Crystal record: ScTiNi4Al2 (P4/mmm)

The starting structure is a calculated one from the Open Quantum Materials Database.

How was it computed?
We optimised the atoms and lattice with plane-wave r2SCAN in our DFT code, keeping the symmetry. For comparison we relaxed it with the hybrid HSE06 (our DFT code), PBEsol (our DFT code) and the machine-learned potential MACE-MPA-0.

Computing times, on virtual CPUs of a shared AMD EPYC server
Method | k-points | One run
r2SCAN (our DFT code) | 9×9×6 | 57 s on 1 CPU
r2SCAN (VASP) | 9×9×6 | not given
PBEsol (our DFT code) | 9×9×6 | 48 s on 1 CPU
r2SCAN+SOC (VASP) | 9×9×6 | not given
r2SCAN+rVV10 (our DFT code) | 9×9×6 | 95 s on 1 CPU
HSE06 (our DFT code) | 7×7×5 | 35 s on 4 CPUs
MACE-MPA-0 | n/a | under 1 s on 1 CPU
One run is the wall time to compute the 8-atom cell from scratch, at fixed geometry with those k-points, plus any analysis of its bands, orbitals and charges, which differs between methods.

The properties listed below are for a state with no moment on Ni. HSE06 tends to make a metal's bands too wide and its moments too large, so a GGA is often nearer to measurement. The density of states is a broadened average over interpolated bands, and can be 20% or more from the value at the Fermi level itself.

Where are the atoms?
Tetragonal, P4/mmm (No. 123), with a = 4.182 Å, c = 5.959 Å
Al 1b (0, 0, 1/2), 1c (1/2, 1/2, 0)
Sc 1a (0, 0, 0)
Ti 1d (1/2, 1/2, 1/2)
Ni 4i (0, 1/2, 0.266)

What does the calculation predict?
Property | Method and value
Formation energy (eV/atom) | r2SCAN gives −0.647, HSE06 gives −0.658, PBEsol gives −0.650, MACE-MPA-0 gives −0.628
Volume per atom (Å³) | r2SCAN gives 13.03, HSE06 gives 13.05, PBEsol gives 12.88, MACE-MPA-0 gives 13.27
Bulk modulus (GPa) | HSE06 gives 156, PBEsol gives 160, MACE-MPA-0 gives 140
Density of states at E_F (states/eV per atom) | r2SCAN gives 0.63, HSE06 gives 0.41, PBEsol gives 0.66
Shear modulus (GPa) | PBEsol gives 70, MACE-MPA-0 gives 53
Debye temperature from elasticity (K) | PBEsol gives 478, MACE-MPA-0 gives 422
Highest phonon at Γ (cm⁻¹) | r2SCAN gives 358, PBEsol gives 355, MACE-MPA-0 gives 319

It has no band gap in r2SCAN. It has none in HSE06 either.

What is known of its stability?
At 0 K, r2SCAN finds no imaginary vibration at the zone centre.